Relaxed structures: AlBAs2

Films of AlBAs2 with (110) faces were cut to different thicknesses. Each has the bulk's composition, and bare surfaces. Indices refer to the conventional cell of the ordered crystal (C2/m). The in-plane lattice was held at the bulk's, and all atoms relaxed.

AlBAs2 (C2/m), relaxed in PBE (GPAW):
{"group": "C2/m", "cell": {"a": 12.613, "b": 3.641, "c": 6.555, "beta": 99.18}, "sites": [["Al", "4i", 0.1823, 0.5, 0.7219], ["As", "4i", 0.0991, 0, 0.5036], ["As", "4i", 0.1006, 0.5, 0.0486], ["B", "4i", 0.1447, 0, 0.2154]]}

The (110) surface of AlBAs2 (C2/m), 3.5 Å film, relaxed in PBE (GPAW):
8
Lattice="6.5551 0.0034 0 -1.0099 6.4862 0 0 0 15.7966" pbc="T T F"
As 2.528 6.223 6.84
As -0.029 1.668 7.426
B 4.033 5.014 7.54
Al 4.384 2.931 7.854
Al 1.162 4.583 7.943
B 1.512 2.5 8.257
As 5.575 5.847 8.37
As 3.018 1.291 8.957

The (110) surface of AlBAs2 (C2/m), 7.0 Å film, relaxed in PBE (GPAW):
16
Lattice="6.5551 0.0034 0 -1.0099 6.4862 0 0 0 19.2856" pbc="T T F"
As 2.598 5.758 6.488
B 4.101 4.751 7.203
As 0.308 1.637 7.405
Al 4.584 2.638 7.393
Al 1.26 4.778 8.357
As 5.449 5.812 8.384
B 1.089 2.707 9.031
As 3.083 2.23 9.281
As 2.463 6.31 10.005
B 4.457 5.833 10.255
As 0.097 2.727 10.902
Al 4.287 3.762 10.929
As 6.248 0.416 11.88
Al 0.962 5.902 11.892
B 1.445 3.789 12.083
As 2.949 2.782 12.798

The (110) surface of AlBAs2 (C2/m), 10.5 Å film, relaxed in PBE (GPAW):
24
Lattice="6.5551 0.0034 0 -1.0099 6.4862 0 0 0 22.7746" pbc="T T F"
As 2.583 5.613 6.359
B 4.11 4.781 7.205
Al 4.586 2.685 7.417
As 0.309 1.709 7.46
Al 1.283 4.762 8.341
As 5.476 5.858 8.353
B 1.098 2.724 9.131
As 3.079 2.151 9.24
As 2.444 6.262 9.978
B 4.437 5.803 10.21
Al 4.37 3.701 10.727
As 0.133 2.748 11.008
As 6.424 0.331 11.766
Al 1.177 5.864 12.047
B 1.11 3.762 12.565
As 3.103 3.303 12.797
As 3.477 0.928 13.535
B 5.458 0.355 13.643
As 0.071 3.707 14.422
Al 4.264 4.803 14.434
As 6.248 1.37 15.315
Al 1.97 0.394 15.357
B 1.437 4.784 15.57
As 2.964 3.952 16.416
